Relaxed structures: Pd5Ni

In Pd5Ni, one Pd atom in 20 (next to 3 Ni and 9 Pd) was replaced by Co, Ag or Cd. All runs used one cell of 24 atoms, in which the atoms and the lattice relaxed.

Co substituting for Pd (next to 3 Ni and 9 Pd) in Pd5Ni (R32), 1 in 20, spin-polarized, relaxed in r2SCAN:
{"group": "R3", "cell": {"a": 9.429, "c": 13.422}, "sites": [["Co", "3a", 0, 0, 0.6675], ["Ni", "3a", 0, 0, 0.9973], ["Ni", "9b", 0.1666, 0.8304, 0.3345], ["Pd", "3a", 0, 0, 0.3364], ["Pd", "9b", 0.0011, 0.835, 0.1659], ["Pd", "9b", 0.0013, 0.3342, 0.166], ["Pd", "9b", 0.0023, 0.5082, 0.6654], ["Pd", "9b", 0.0067, 0.4958, 0.333], ["Pd", "9b", 0.1684, 0.1641, 0.8286], ["Pd", "9b", 0.1687, 0.1646, 0.5064]]}

Co substituting for Pd (next to 3 Ni and 9 Pd) in Pd5Ni (R32), 1 in 20, spin-polarized, relaxed in PBEsol:
{"group": "R3", "cell": {"a": 9.325, "c": 13.288}, "sites": [["Co", "3a", 0, 0, 0.6669], ["Ni", "3a", 0, 0, 0.9984], ["Ni", "9b", 0.1679, 0.3368, 0.3339], ["Pd", "3a", 0, 0, 0.3352], ["Pd", "9b", 0.0013, 0.5028, 0.6657], ["Pd", "9b", 0.0013, 0.8348, 0.1663], ["Pd", "9b", 0.0016, 0.3343, 0.1664], ["Pd", "9b", 0.0064, 0.5012, 0.3335], ["Pd", "9b", 0.1668, 0.163, 0.8301], ["Pd", "9b", 0.1674, 0.1655, 0.5039]]}

Ag substituting for Pd (next to 3 Ni and 9 Pd) in Pd5Ni (R32), 1 in 20, spin-polarized, relaxed in r2SCAN:
{"group": "R3", "cell": {"a": 9.436, "c": 13.602}, "sites": [["Ag", "3a", 0, 0, 0.6665], ["Ni", "3a", 0, 0, 0.9996], ["Ni", "9b", 0.0053, 0.5022, 0.9997], ["Pd", "3a", 0, 0, 0.3335], ["Pd", "9b", 0.0002, 0.3321, 0.5], ["Pd", "9b", 0.0002, 0.8314, 0.4996], ["Pd", "9b", 0.0008, 0.8345, 0.1665], ["Pd", "9b", 0.1646, 0.3336, 0.6667], ["Pd", "9b", 0.1656, 0.8316, 0.0002], ["Pd", "9b", 0.1666, 0.6672, 0.5007]]}

Ag substituting for Pd (next to 3 Ni and 9 Pd) in Pd5Ni (R32), 1 in 20, spin-polarized, relaxed in PBEsol:
{"group": "R3", "cell": {"a": 9.36, "c": 13.401}, "sites": [["Ag", "3a", 0, 0, 0.6657], ["Ni", "3a", 0, 0, 0.9997], ["Ni", "9b", 0.0051, 0.5022, 0.9997], ["Pd", "3a", 0, 0, 0.3342], ["Pd", "9b", 0.0001, 0.8306, 0.4993], ["Pd", "9b", 0.0002, 0.3315, 0.5001], ["Pd", "9b", 0.0018, 0.8352, 0.1667], ["Pd", "9b", 0.1665, 0.3334, 0.9993], ["Pd", "9b", 0.1673, 0.1657, 0.834], ["Pd", "9b", 0.1674, 0.3349, 0.6677]]}

Cd substituting for Pd (next to 3 Ni and 9 Pd) in Pd5Ni (R32), 1 in 20, spin-polarized, relaxed in r2SCAN:
{"group": "R3", "cell": {"a": 9.456, "c": 13.599}, "sites": [["Cd", "3a", 0, 0, 0.6667], ["Ni", "3a", 0, 0, 0.9996], ["Ni", "9b", 0.0089, 0.5037, 0.9995], ["Pd", "3a", 0, 0, 0.3338], ["Pd", "9b", 0.0001, 0.5006, 0.6667], ["Pd", "9b", 0.0004, 0.332, 0.4999], ["Pd", "9b", 0.0007, 0.8347, 0.1665], ["Pd", "9b", 0.001, 0.4989, 0.3336], ["Pd", "9b", 0.1644, 0.6672, 0.1663], ["Pd", "9b", 0.1664, 0.6676, 0.5009]]}

Cd substituting for Pd (next to 3 Ni and 9 Pd) in Pd5Ni (R32), 1 in 20, spin-polarized, relaxed in PBEsol:
{"group": "R3", "cell": {"a": 9.376, "c": 13.41}, "sites": [["Cd", "3a", 0, 0, 0.6659], ["Ni", "3a", 0, 0, 0.9994], ["Ni", "9b", 0.0081, 0.5033, 0.9995], ["Pd", "3a", 0, 0, 0.3344], ["Pd", "9b", 0, 0.4998, 0.6659], ["Pd", "9b", 0.0004, 0.3315, 0.5001], ["Pd", "9b", 0.0017, 0.8355, 0.1666], ["Pd", "9b", 0.1637, 0.6672, 0.1661], ["Pd", "9b", 0.167, 0.6683, 0.5007], ["Pd", "9b", 0.1671, 0.335, 0.6678]]}
